Zr3Pt2Pd3Si8 (Pm)

Zr3Pt2Pd3Si8 was derived from Ti3Pt2Pd3Si8 (Pm; itself made from TiSi by substitution) by replacing Ti by Zr.

How was it computed?
r2SCAN: meta-GGA DFT (our DFT code), gave the structure
PBEsol: plane-wave DFT (our DFT code), relaxed for itself
PET-MAD-S 1.6: machine-learned potential, relaxed for itself

Computing times, on virtual CPUs of a shared Intel Xeon (Granite Rapids) server
Method | k-points | One run
r2SCAN (our DFT code) | 7×4×6 | 2.6 min on 6 CPUs
r2SCAN (VASP) | 7×4×6 | not given
PBEsol (our DFT code) | 7×4×6 | 3.3 min on 2 CPUs
PET-MAD-S 1.6 | n/a | under 1 s on 1 CPU
One run is the wall time to compute the 16-atom cell from scratch, at fixed geometry with those k-points, plus any analysis of its bands, orbitals and charges, which differs between methods.

The density of states is a broadened average over interpolated bands, and can be 20% or more from the value at the Fermi level itself.

Where are the atoms?
The crystal is monoclinic (Pm). Its primitive cell in POSCAR format:
Zr3Pt2Pd3Si8
1.0
-5.2636 0 0.1408
0 8.2827 0
0.1899 0 -5.7405
Si Zr Pd Pt
8 3 3 2
Direct
0.1922 0.5 0.5021
0.9465 0.2504 0.6024
0.6484 0.2051 0.1038
0.4321 0.5 0.8975
0.9166 0 0.3648
0.9465 0.7496 0.6024
0.6484 0.7949 0.1038
0.3223 0 0.878
0.6735 0.5 0.335
0.1449 0.2756 0.1526
0.1449 0.7244 0.1526
0.4258 0.2444 0.6693
0.4258 0.7556 0.6693
0.8363 0 0.8103
0.8796 0.5 0.831
0.4164 0 0.3251

What does the calculation predict?
Formation energy (eV/atom): r2SCAN gives −0.536, PBEsol gives −0.636, PET-MAD-S 1.6 gives −0.572
Volume per atom (Å³): r2SCAN gives 15.63, PBEsol gives 15.28, PET-MAD-S 1.6 gives 15.52
Bulk modulus (GPa): PET-MAD-S 1.6 gives 145
Density of states within 0.4 eV of E_F (states/eV per atom): r2SCAN gives 0.37, PBEsol gives 0.42

It has no band gap in r2SCAN.

What is known of its stability?
At 0 K, PET-MAD-S 1.6 finds it unstable, with imaginary vibration in a supercell of 64 atoms (down to 40i cm⁻¹).